Orthorhombic ZrTaTi2B4 from first principles

This crystal was built from ZrTaTi2C4 (Pmmm; itself made from HfZrC2 by substitution) by replacing C by B.

We optimised the atoms and lattice with plane-wave r2SCAN in VASP, keeping the symmetry. For comparison we relaxed it with PBEsol (Quantum ESPRESSO) and the machine-learned potential PET-OMat-S.

Computing times, on virtual CPUs of a shared Intel Xeon server
Method | k-points | One run
r2SCAN (VASP) | 12×9×6 | not given
r2SCAN (GPAW) | 12×9×6 | 4.7 min on 8 CPUs
PBEsol (Quantum ESPRESSO) | 12×9×6 | not given
LAK (VASP) | 12×9×6 | not given
PET-OMat-S | n/a | under 1 s on 1 CPU
One run is the wall time to compute the 8-atom cell from scratch, at fixed geometry with those k-points, plus any analysis of its bands, orbitals and charges, which differs between methods.

The density of states is a broadened average over interpolated bands, and can be 20% or more from the value at the Fermi level itself.

data_ZrTaTi2B4
_symmetry_space_group_name_H-M 'Pmmm'
_symmetry_Int_Tables_number 47
_cell_length_a 3.276
_cell_length_b 4.638
_cell_length_c 6.609
_cell_angle_alpha 90
_cell_angle_beta 90
_cell_angle_gamma 90
loop_
_atom_site_label
_atom_site_fract_x
_atom_site_fract_y
_atom_site_fract_z
B1 0 0.5 0.2359
B2 0.5 0 0
B3 0.5 0 0.5
Ti1 0 0 0.2463
Zr1 0.5 0.5 0.5
Ta1 0.5 0.5 0

Property | r2SCAN | PBEsol | PET-OMat-S
Formation energy (eV/atom) | −0.471 | −0.434 | −0.421
Volume per atom (Å³) | 12.55 | 12.23 | 12.60
Bulk modulus (GPa) | n/a | n/a | 187
Density of states at E_F (states/eV per atom) | 0.41 | 0.43 | n/a

It has no band gap in r2SCAN.

At 0 K, PET-OMat-S finds no imaginary vibration in a supercell of 32 atoms.